Magnetic moments of Cr2AsP7 (Cc)

The starting structure is that of MnP4 (Cc), with Mn replaced by Cr, and the P on one of its sites replaced by As.

Method
VASP relaxed the atoms and the lattice in PBE, with PBE PAW potentials (P, Cr_pv, As), a 520 eV cutoff, Gaussian smearing of 0.1 eV and 6×6×3 k-points along the computed cell's own vectors. The spins are collinear and spin–orbit coupling is left out, so no moment has an orbital part. An atom's moment is the part within a sphere round it, so the atoms' moments needn't add up to the cell's. In a test, such moments on V to Ni lay typically 0.2 to 0.4 μB from measured ordered moments. In a test, a search of spin orders like the one below ended with antiparallel spins for three in four known antiferromagnets, and with parallel ones for seven in eight ferromagnets.

Computing times, on virtual CPUs of a shared server
Method | k-points | Work | Runs | Total CPU time
PBE (VASP) | 6×6×3 | 1 cell of 20 atoms, relaxed | 7 | 9.8 h
A total includes any relaxation, mostly from another method's geometry, and further runs for band edges, spin states, other properties or references, whose cells and meshes can differ.

The PBE formation energy is against the pure elements, each relaxed by the same method, and has no fitted corrections. In a test on known compounds, such values lay typically 0.05 eV per atom from measured enthalpies, and over 0.18 in one case of ten. It doesn't show whether the crystal is stable against other compounds.

Structure
The crystal is monoclinic (Cc). Its 20-atom cell in JSON:
{"lattice_angstrom": [[2.6155, -5.4326, -0.0203], [2.6155, 5.4326, -0.0203], [-0.8168, 0.0, 11.1127]], "species": ["P", "P", "P", "P", "P", "P", "P", "P", "P", "P", "P", "P", "P", "P", "Cr", "Cr", "Cr", "Cr", "As", "As"], "fractional": [[0.5807, 0.0576, 0.8052], [0.0576, 0.5807, 0.3052], [0.9637, 0.4394, 0.7248], [0.4394, 0.9637, 0.2248], [0.66, 0.7662, 0.7243], [0.7662, 0.66, 0.2243], [0.2771, 0.367, 0.7884], [0.367, 0.2771, 0.2884], [0.0942, 0.8531, 0.9602], [0.8531, 0.0942, 0.4602], [0.4737, 0.7072, 0.5351], [0.7072, 0.4737, 0.0351], [0.4094, 0.5688, 0.9791], [0.5688, 0.4094, 0.4791], [0.5496, 0.0141, 0.0241], [0.0141, 0.5496, 0.5241], [0.1153, 0.8964, 0.751], [0.8964, 0.1153, 0.251], [0.1559, 0.0107, 0.5461], [0.0107, 0.1559, 0.0461]]}

Spin moments in μB, in the same order of atoms:
PBE: −0.02 −0.02 −0.04 −0.04 −0.02 −0.02 −0.01 −0.01 −0.01 −0.01 −0.01 −0.01 −0.01 −0.01 0.84 0.84 1.28 1.28 −0.03 −0.03

Results
Net spin moment of the 20-atom cell: PBE gives 3.98 μB
Formation energy: PBE gives −0.240 eV/atom
Volume: PBE gives 15.78 Å³ per atom

In PBE the state given has parallel spins, and no gap or one of under 0.1 eV. Its spins started with sizes of 3 μB on Cr. The crystal was first relaxed from a start with parallel spins, and two other patterns of signs were then tried at that geometry. The first state is the one given. The nearest other had antiparallel spins that cancel, and lay 19 meV per atom of Cr above it. An order that wasn't tried may lie lower. The relaxation kept the symmetry of the atoms and their starting spins. Any distortions of under 0.02 Å were then averaged out.